Y2ScGaAlN5 (Cm)

This crystal was derived from Y2Sc2InN5 (Cm; itself made from ScN by substitution) by replacing In by Al, then replacing 50% of the Sc by Ga in an ordered pattern.

Method
We optimised the atoms and lattice with plane-wave PBEsol in VASP, keeping the symmetry. We then ran LAK (VASP) on the result. For comparison we relaxed it with the machine-learned potential PET-OMAD-S.

Computing times, on virtual CPUs of a shared server
Method | k-points | One run
PBEsol (VASP) | 6×6×5 | 2.7 min on 2 CPUs
LAK (VASP) | 6×6×5 | 12 min on 2 CPUs
PET-OMAD-S | n/a | under 1 s on 1 CPU
One run is the wall time to compute the 10-atom cell from scratch, at fixed geometry with those k-points, plus any analysis of its bands, orbitals and charges, which differs between methods.

A machine-learned potential finds that this structure, once disturbed, distorts and gains at least 29 meV per atom.

Structure
The crystal is monoclinic (Cm). Its primitive cell in POSCAR format:
Y2ScGaAlN5
1.0
5.1226 -2.325 -0.1828
5.1226 2.325 -0.1828
-5.2024 0 5.1524
N Ga Sc Y Al
5 1 1 2 1
Direct
0.9134 0.9134 0.1729
0.7116 0.7116 0.6066
0.5192 0.5192 0.0319
0.2848 0.2848 0.363
0.0838 0.0838 0.7924
0.7868 0.7868 0.4139
0.3992 0.3992 0.1996
0.5947 0.5947 0.8035
0.1994 0.1994 0.6026
0.0071 0.0071 0.0137

Stability
At 0 K, PET-OMAD-S finds it unstable, with imaginary vibration at the zone centre (down to 223i cm⁻¹).

Properties
Property | Method and value
Band gap (eV) | PBEsol gives 0.95, LAK gives 1.66
Formation energy (eV/atom) | PBEsol gives −1.307, PET-OMAD-S gives −1.305
Volume per atom (Å³) | PBEsol gives 11.83, PET-OMAD-S gives 11.80
Harmonic-mean electron mass (m_e) | PBEsol gives 0.367
Harmonic-mean hole mass (m_e) | PBEsol gives 0.49

In PBEsol the gap is indirect; the valence edge is mainly N p; the conduction edge is mainly Y d and Sc d.